Relaxed structures: CdZnSSe

A uniaxial stress strained CdZnSSe along [010]. Positive strain is tensile. Indices refer to the conventional cell of the ordered crystal (Pmm2). On the tetragonal axes of the simpler crystal in which S and Se aren't told apart, [010] is of the type <100>. The atoms and the rest of the lattice relaxed, so that the only stress is the imposed one.

CdZnSSe (Pmm2), +1.2% uniaxial strain along [010], relaxed in PBEsol (VASP):
{"group": "Pmm2", "cell": {"a": 4.004, "b": 4.102, "c": 5.74}, "sites": [["Cd", "1d", 0.5, 0.5, 0.5152], ["S", "1c", 0.5, 0, 0.7725], ["Se", "1b", 0, 0.5, 0.223], ["Zn", "1a", 0, 0, 0.9893]]}

CdZnSSe (Pmm2), +2.4% uniaxial strain along [010], relaxed in PBEsol (VASP):
{"group": "Pmm2", "cell": {"a": 4.005, "b": 4.151, "c": 5.691}, "sites": [["Cd", "1d", 0.5, 0.5, 0.5166], ["S", "1c", 0.5, 0, 0.7715], ["Se", "1b", 0, 0.5, 0.2217], ["Zn", "1a", 0, 0, 0.9901]]}

CdZnSSe (Pmm2), +3.6% uniaxial strain along [010], relaxed in PBEsol (VASP):
{"group": "Pmm2", "cell": {"a": 4.007, "b": 4.2, "c": 5.641}, "sites": [["Cd", "1d", 0.5, 0.5, 0.5181], ["S", "1c", 0.5, 0, 0.7706], ["Se", "1b", 0, 0.5, 0.2205], ["Zn", "1a", 0, 0, 0.9908]]}

CdZnSSe (Pmm2), +3.6% uniaxial strain along [010], other dimensions held, relaxed in PBEsol (VASP):
{"group": "Pmm2", "cell": {"a": 4.004, "b": 4.2, "c": 5.786}, "sites": [["Cd", "1d", 0.5, 0.5, 0.5173], ["S", "1c", 0.5, 0, 0.7703], ["Se", "1b", 0, 0.5, 0.2214], ["Zn", "1a", 0, 0, 0.991]]}
